Monoclinic Fe3NiAs8 from first principles

The starting structure is Materials Project mp-1224768.

VASP relaxed the atoms and the lattice in PBE, with PBE PAW potentials (Fe_pv, Ni_pv, As), a 520 eV cutoff, Gaussian smearing of 0.1 eV and 5×9×2 k-points along the computed cell's own vectors. The spins are collinear and spin–orbit coupling is left out, so no moment has an orbital part. An atom's moment is the part within a sphere round it, so the atoms' moments needn't add up to the cell's. In a test, such moments on V to Ni lay typically 0.2 to 0.4 μB from measured ordered moments. In a test, a search of spin orders like the one below ended with antiparallel spins for three in four known antiferromagnets, and with parallel ones for seven in eight ferromagnets.

Computing times, on virtual CPUs of a shared Intel Xeon server
Method | k-points | Work | Runs | Total CPU time
PBE (VASP) | 5×9×2 | 1 cell of 12 atoms, relaxed | 7 | 6.4 h
A total includes any relaxation, mostly from another method's geometry, and further runs for band edges, spin states, other properties or references, whose cells and meshes can differ.

The PBE formation energy is against the pure elements, each relaxed by the same method, and has no fitted corrections. In a test on known compounds, such values lay typically 0.05 eV per atom from measured enthalpies, and over 0.18 in one case of ten. It doesn't show whether the crystal is stable against other compounds.

Property | Method and value
Net spin moment of the 12-atom cell | PBE gives 0.89 μB
Formation energy | PBE gives −0.262 eV/atom
Volume | PBE gives 15.60 Å³ per atom

In PBE the state given has parallel spins, and no gap or one of under 0.1 eV. Its spins started with sizes of 3 μB on Fe and 1.5 μB on Ni. The crystal was first relaxed from a start with parallel spins, and two other patterns of signs were then tried at that geometry. The first state is the one given. The nearest other had antiparallel spins that cancel, and lay 1 meV per atom of Fe above it. So small a difference leaves the true order open. The relaxation kept the symmetry of the atoms and their starting spins. Any distortions of under 0.02 Å were then averaged out.

The crystal is monoclinic, P2/m (No. 10), with a = 5.262 Å, b = 2.976 Å, c = 11.952 Å, β = 90.0°. These and the sites are of the conventional cell, and the computed one has 12 atoms.

Element | Site | Position | Spin moment in PBE (μB)
Fe | 2n | 0.5009, 1/2, 0.2508 | 0.52
Fe | 1a | 0, 0, 0 | 0.07
Ni | 1c | 0, 0, 1/2 | −0.01
As | 2n | 0.3178, 1/2, 0.0694 | −0.01
As | 2n | 0.3234, 1/2, 0.5707 | −0.01
As | 2m | 0.8139, 0, 0.1790 | −0.02
As | 2m | 0.1819, 0, 0.3141 | −0.02